Crystal record: Nb4TiC3 (P63/mmc)

This crystal was built from Nb4AlC3 (P63/mmc) by replacing Al by Ti.

How was it computed?
The geometry is from r2SCAN (VASP, 520 eV cutoff) under symmetry constraints. Values from PBEsol (GPAW) and the machine-learned potential MACE-MPA-0 follow a separate relaxation.

Computing times, on virtual CPUs of a shared AMD EPYC server
Method | k-points | One run
r2SCAN (VASP) | 12×12×2 | not given
PBEsol (GPAW) | 12×12×2 | 4 min on 8 CPUs
MACE-MPA-0 | n/a | under 1 s on 1 CPU
One run is the wall time to compute the 16-atom cell from scratch, at fixed geometry with those k-points, plus any analysis of its bands, orbitals and charges, which differs between methods.

The formation energy's elemental references include diamond-cubic C. The density of states is a broadened average over interpolated bands, and can be 20% or more from the value at the Fermi level itself.

Where are the atoms?
The crystal is hexagonal (P63/mmc). Its primitive cell in POSCAR format:
Nb4TiC3
1.0
3.1313 0 0
-1.5657 2.7118 0
0 0 25.0508
C Ti Nb
6 2 8
Direct
0 0 0
0 0 0.5
0.3333 0.6667 0.6054
0.6667 0.3333 0.3946
0.6667 0.3333 0.1054
0.3333 0.6667 0.8946
0.3333 0.6667 0.25
0.6667 0.3333 0.75
0 0 0.1534
0 0 0.8466
0 0 0.6534
0 0 0.3466
0.3333 0.6667 0.0531
0.6667 0.3333 0.9469
0.6667 0.3333 0.5531
0.3333 0.6667 0.4469

What does the calculation predict?
Formation energy (eV/atom): r2SCAN gives −0.566, PBEsol gives −0.519, MACE-MPA-0 gives −0.475
Volume per atom (Å³): r2SCAN gives 13.29, PBEsol gives 12.94, MACE-MPA-0 gives 13.25
Bulk modulus (GPa): MACE-MPA-0 gives 250
Density of states within 0.4 eV of E_F (states/eV per atom): r2SCAN gives 0.63, PBEsol gives 0.67

It has no band gap in r2SCAN, and the states at the Fermi level are mainly Nb d and Ti d.

What is known of its stability?
At 0 K, MACE-MPA-0 finds no imaginary vibration in a supercell of 64 atoms.